Relaxed structures: SnSi5C6

One point defect at a time was put into SnSi5C6: C vacancy (site 1 of 6); Si vacancy (site 2 of 5). The perfect cell has 48 atoms. Its lattice was held, and the atoms relaxed.

A neutral C vacancy (site 1 of 6) in SnSi5C6 (P3m1), 48-atom cell, relaxed in PBEsol (VASP):
{"group": "P3m1", "cell": {"a": 6.316, "c": 15.589}, "sites": [["C", "1a", 0, 0, 0.3927], ["C", "1b", "1/3", "2/3", 0.1915], ["C", "1b", "1/3", "2/3", 0.5502], ["C", "1c", "2/3", "1/3", 0.0339], ["C", "1c", "2/3", "1/3", 0.7116], ["C", "3d", 0, 0.5, 0.3924], ["C", "3d", 0.1665, 0.3331, 0.0323], ["C", "3d", 0.1666, 0.3332, 0.7112], ["C", "3d", 0.3331, 0.1665, 0.1922], ["C", "3d", 0.3334, 0.1667, 0.5509], ["C", "3d", 0.5021, 0.0041, 0.8733], ["Si", "1a", 0, 0, 0.5112], ["Si", "1a", 0, 0, 0.9883], ["Si", "1b", "1/3", "2/3", 0.6712], ["Si", "1c", "2/3", "1/3", 0.1551], ["Si", "1c", "2/3", "1/3", 0.8323], ["Si", "3d", 0.1658, 0.3316, 0.1539], ["Si", "3d", 0.1768, 0.3536, 0.8317], ["Si", "3d", 0.3334, 0.1667, 0.6717], ["Si", "3d", 0.5, 0, 0.9946], ["Si", "3d", 0.5, 0.0001, 0.5108], ["Sn", "1b", "1/3", "2/3", 0.3323], ["Sn", "3d", 0.3332, 0.1666, 0.3326]]}

A neutral Si vacancy (site 2 of 5) in SnSi5C6 (P3m1), 48-atom cell, spin-polarized, relaxed in PBEsol (VASP):
{"group": "P3m1", "cell": {"a": 6.316, "c": 15.589}, "sites": [["C", "1a", 0, 0, 0.1932], ["C", "1a", 0, 0, 0.5429], ["C", "1b", "1/3", "2/3", 0.0327], ["C", "1b", "1/3", "2/3", 0.7101], ["C", "1c", "2/3", "1/3", 0.3916], ["C", "1c", "2/3", "1/3", 0.8781], ["C", "3d", 0.0006, 0.5003, 0.5486], ["C", "3d", 0.1667, 0.3333, 0.871], ["C", "3d", 0.1674, 0.3347, 0.392], ["C", "3d", 0.3314, 0.1657, 0.034], ["C", "3d", 0.388, 0.194, 0.7157], ["C", "3d", 0.5001, 0.0002, 0.1916], ["Si", "1b", "1/3", "2/3", 0.154], ["Si", "1b", "1/3", "2/3", 0.8314], ["Si", "1c", "2/3", "1/3", 0.5105], ["Si", "1c", "2/3", "1/3", 0.9971], ["Si", "3d", 0.0045, 0.5023, 0.6678], ["Si", "3d", 0.1647, 0.3294, 0.5117], ["Si", "3d", 0.1666, 0.3332, 0.9932], ["Si", "3d", 0.332, 0.166, 0.1547], ["Si", "3d", 0.3375, 0.1687, 0.8341], ["Sn", "1a", 0, 0, 0.3333], ["Sn", "3d", 0.0006, 0.5003, 0.3317]]}
